Relaxed structures: Al2Cu

A uniaxial stress strained Al2Cu along [100]. Positive strain is tensile. The atoms and the rest of the lattice relaxed, so that the only stress is the imposed one.

Al2Cu (I4/mcm), relaxed in r2SCAN (our DFT code):
{"group": "I4/mcm", "cell": {"a": 5.992, "c": 4.813}, "sites": [["Al", "8h", 0.1594, 0.3406, 0.5], ["Cu", "4a", 0, 0, 0.25]]}

Al2Cu (I4/mcm), relaxed in HSE06 (our DFT code):
{"group": "I4/mcm", "cell": {"a": 6.071, "c": 4.806}, "sites": [["Al", "8h", 0.1576, 0.3424, 0.5], ["Cu", "4a", 0, 0, 0.25]]}

Al2Cu (I4/mcm), -0.75% uniaxial strain along [100], relaxed in r2SCAN (our DFT code):
{"group": "Ibam", "cell": {"a": 5.947, "b": 6.006, "c": 4.823}, "sites": [["Al", "8j", 0.1589, 0.3397, 0], ["Cu", "4a", 0, 0, 0.25]]}

Al2Cu (I4/mcm), -0.75% uniaxial strain along [100], relaxed in PBEsol (GPAW):
{"group": "Ibam", "cell": {"a": 5.959, "b": 6.018, "c": 4.851}, "sites": [["Al", "8j", 0.1587, 0.34, 0], ["Cu", "4a", 0, 0, 0.25]]}

Al2Cu (I4/mcm), -0.75% uniaxial strain along [100], relaxed in LDA (our DFT code):
{"group": "Ibam", "cell": {"a": 5.888, "b": 5.945, "c": 4.794}, "sites": [["Al", "8j", 0.1591, 0.3396, 0], ["Cu", "4a", 0, 0, 0.25]]}

Al2Cu (I4/mcm), -0.75% uniaxial strain along [100], relaxed in HSE06 (our DFT code):
{"group": "Ibam", "cell": {"a": 6.026, "b": 6.089, "c": 4.809}, "sites": [["Al", "8j", 0.1569, 0.3415, 0], ["Cu", "4a", 0, 0, 0.25]]}

Al2Cu (I4/mcm), -1.5% uniaxial strain along [100], relaxed in r2SCAN (our DFT code):
{"group": "Ibam", "cell": {"a": 5.902, "b": 6.02, "c": 4.832}, "sites": [["Al", "8j", 0.1583, 0.3389, 0], ["Cu", "4a", 0, 0, 0.25]]}

Al2Cu (I4/mcm), -1.5% uniaxial strain along [100], relaxed in PBEsol (GPAW):
{"group": "Ibam", "cell": {"a": 5.914, "b": 6.033, "c": 4.86}, "sites": [["Al", "8j", 0.1581, 0.3392, 0], ["Cu", "4a", 0, 0, 0.25]]}

Al2Cu (I4/mcm), -1.5% uniaxial strain along [100], relaxed in LDA (our DFT code):
{"group": "Ibam", "cell": {"a": 5.844, "b": 5.959, "c": 4.803}, "sites": [["Al", "8j", 0.1586, 0.3388, 0], ["Cu", "4a", 0, 0, 0.25]]}

Al2Cu (I4/mcm), -1.5% uniaxial strain along [100], relaxed in HSE06 (our DFT code):
{"group": "Ibam", "cell": {"a": 5.98, "b": 6.104, "c": 4.816}, "sites": [["Al", "8j", 0.1563, 0.3405, 0], ["Cu", "4a", 0, 0, 0.25]]}

Al2Cu (I4/mcm), -2.25% uniaxial strain along [100], relaxed in r2SCAN (our DFT code):
{"group": "Ibam", "cell": {"a": 5.857, "b": 6.034, "c": 4.845}, "sites": [["Al", "8j", 0.1578, 0.3379, 0], ["Cu", "4a", 0, 0, 0.25]]}

Al2Cu (I4/mcm), -2.25% uniaxial strain along [100], relaxed in PBEsol (GPAW):
{"group": "Ibam", "cell": {"a": 5.869, "b": 6.048, "c": 4.875}, "sites": [["Al", "8j", 0.1575, 0.3382, 0], ["Cu", "4a", 0, 0, 0.25]]}

Al2Cu (I4/mcm), -2.25% uniaxial strain along [100], relaxed in LDA (our DFT code):
{"group": "Ibam", "cell": {"a": 5.799, "b": 5.973, "c": 4.817}, "sites": [["Al", "8j", 0.158, 0.3379, 0], ["Cu", "4a", 0, 0, 0.25]]}

Al2Cu (I4/mcm), -2.25% uniaxial strain along [100], relaxed in HSE06 (our DFT code):
{"group": "Ibam", "cell": {"a": 5.935, "b": 6.123, "c": 4.83}, "sites": [["Al", "8j", 0.1557, 0.3392, 0], ["Cu", "4a", 0, 0, 0.25]]}

Al2Cu (I4/mcm), -2.25% uniaxial strain along [100], other dimensions held, relaxed in r2SCAN (our DFT code):
{"group": "Ibam", "cell": {"a": 5.857, "b": 5.992, "c": 4.813}, "sites": [["Al", "8j", 0.158, 0.3387, 0], ["Cu", "4a", 0, 0, 0.25]]}

Al2Cu (I4/mcm), -2.25% uniaxial strain along [100], other dimensions held, relaxed in PBEsol (GPAW):
{"group": "Ibam", "cell": {"a": 5.869, "b": 6.004, "c": 4.843}, "sites": [["Al", "8j", 0.1578, 0.339, 0], ["Cu", "4a", 0, 0, 0.25]]}

Al2Cu (I4/mcm), -2.25% uniaxial strain along [100], other dimensions held, relaxed in LDA (our DFT code):
{"group": "Ibam", "cell": {"a": 5.799, "b": 5.933, "c": 4.785}, "sites": [["Al", "8j", 0.1582, 0.3387, 0], ["Cu", "4a", 0, 0, 0.25]]}

Al2Cu (I4/mcm), -2.25% uniaxial strain along [100], other dimensions held, relaxed in HSE06 (our DFT code):
{"group": "Ibam", "cell": {"a": 5.935, "b": 6.071, "c": 4.806}, "sites": [["Al", "8j", 0.1562, 0.3401, 0], ["Cu", "4a", 0, 0, 0.25]]}
